Trigonal HfWC from first principles

The starting structure is that of Ta2C (P-3m1), with Ta replaced by equal parts of Hf and W in one ordered arrangement.

Structure relaxed by PBEsol in the program GPAW. Relaxed separately: the machine-learned potential PET-OMat-S.

Computing times, on virtual CPUs of a shared server
Method | k-points | One run
PBEsol (GPAW) | 14×14×8 | 70 s on 2 CPUs
PET-OMat-S | n/a | under 1 s on 1 CPU
One run is the wall time to compute the 3-atom cell from scratch, at fixed geometry with those k-points, plus any analysis of its bands, orbitals and charges, which differs between methods.

The density of states is a broadened average over interpolated bands, and can be 20% or more from the value at the Fermi level itself. The formation energy's elemental references include diamond-cubic C. The Fermi velocity is from interpolated bands, which at times puts it 10 to 20% too low.

The crystal is trigonal (P3m1). Its primitive cell in POSCAR format:
HfWC
1.0
3.0957 0 0
-1.5479 2.681 0
0 0 4.994
C Hf W
1 1 1
Direct
0 0 0.9879
0.3333 0.6667 0.2593
0.6667 0.3333 0.7528

Property | Method and value
Formation energy (eV/atom) | PBEsol gives −0.450, PET-OMat-S gives −0.449
Volume per atom (Å³) | PBEsol gives 13.82, PET-OMat-S gives 14.14
Bulk modulus (GPa) | PBEsol gives 251, PET-OMat-S gives 219
Density of states at E_F (states/eV per atom) | PBEsol gives 0.36
Shear modulus (GPa) | PBEsol gives 116, PET-OMat-S gives 106
Debye temperature from elasticity (K) | PBEsol gives 385, PET-OMat-S gives 370
Highest phonon at Γ (cm⁻¹) | PBEsol gives 659, PET-OMat-S gives 636
Mean Fermi velocity (10⁵ m/s) | PBEsol gives 2.2

It has no band gap in PBEsol, and the states at the Fermi level are mainly W d and Hf d.

At 0 K, PBEsol finds no imaginary vibration at the zone centre.